Computed properties of Mg6TiO8 (Fm-3m)

Mg6TiO8 was derived from Mg6GeO8 (Fm-3m) by replacing Ge by Ti.

Method
Our DFT code relaxed the cell in r2SCAN, with our DFT code's soft PAW datasets, plane waves to 500 eV, Gaussian smearing of 0.02 eV. That geometry also served for the hybrid HSE06 (VASP). A copy was also relaxed with PBEsol (our DFT code).

Computing times, on virtual CPUs of a shared AMD EPYC server
Method | k-points | One run
r2SCAN (our DFT code) | 5×5×5 | 14 s on 1 CPU
r2SCAN (VASP) | 5×5×5 | not given
PBEsol (our DFT code) | 5×5×5 | 16 s on 1 CPU
TASK (VASP) | 5×5×5 | not given
mBJ (VASP) | 5×5×5 | not given
HSE06 (VASP) | 3×3×3 | not given
DD-RSH-CAM+SOC (our DFT code) | 3×3×3 | 3.2 min on 2 CPUs
HSE06+BSE (VASP) | 5×5×5 | not given
One run is the wall time to compute the 15-atom cell from scratch, at fixed geometry with those k-points, plus any analysis of its bands, orbitals and charges, which differs between methods. One run of DD-RSH-CAM+SOC (our DFT code) leaves out the run for its permittivity. The time of a method with +BSE in its name includes its semilocal bands and screening, but not the run whose gap it borrows.

For the thermal conductivity, force constants were fitted to randomly displaced supercells, with k-meshes of their own, for the phonons' Boltzmann equation with three-phonon, four-phonon and isotope scattering. The crystal is perfect, ordered and at its 0 K volume, and conduction and scattering by electrons are left out. With r2SCAN or PBEsol, half of about 90 measured crystals came within a fifth and nine in ten within a factor of 2, not counting the softest and most anharmonic, for which no value is given. Heat that tunnels between modes is added, by Wigner's formula. A learned potential lacks long-range dipole forces, and is typically 10 to 25% from DFT.

Structure
Cubic, Fm-3m (No. 225), with a = 8.427 Å
O 8c (1/4, 1/4, 1/4), 24e (0, 0, 0.232)
Mg 24d (0, 1/4, 1/4)
Ti 4a (0, 0, 0)

Properties
Property | r2SCAN | HSE06 | PBEsol
Band gap (eV) | 4.13 | 5.46 | 3.65
Formation energy (eV/atom) | −3.031 | n/a | −2.829
Volume per atom (Å³) | 9.97 | n/a | 10.01
Mean lattice thermal conductivity at 300 K (W/(m K)) | 13.1 | n/a | 11.8
Mean static permittivity | n/a | n/a | 12.8
Bulk modulus (GPa) | n/a | n/a | 140

In r2SCAN the gap is indirect; the valence edge is mainly O p; the conduction edge is mainly Ti d. The hybrid DD-RSH-CAM+SOC in our DFT code disagrees on the band gap, giving 7.87 eV. Excitons were added by the Bethe-Salpeter equation (HSE06+BSE, in VASP), on PBEsol bands moved rigidly to the gap of HSE06. In tests, such excitons' binding energies lay up to 35% above those of published calculations. The ions are held still. In a polar crystal their screening weakens the real binding, at times severalfold if it is well under 1 eV. The equation's k-mesh and limited bands can put its refractive index 5% off, or 10% near the absorption edge. HSE06's gap is often 1 to 3 eV too narrow in a wide-gap crystal, and about 1 eV in a thin film, which puts the excitons too low by as much, and an index up to 15% too high. In HSE06+BSE, the lowest direct exciton's binding energy is 1.84 eV, the lowest bright exciton's energy is 3.79 eV and the mean refractive index at 589 nm is 1.91. The binding energy counts from the smallest direct gap, and that exciton is dark or weak.

Stability
At 0 K, r2SCAN finds no imaginary vibration at the zone centre.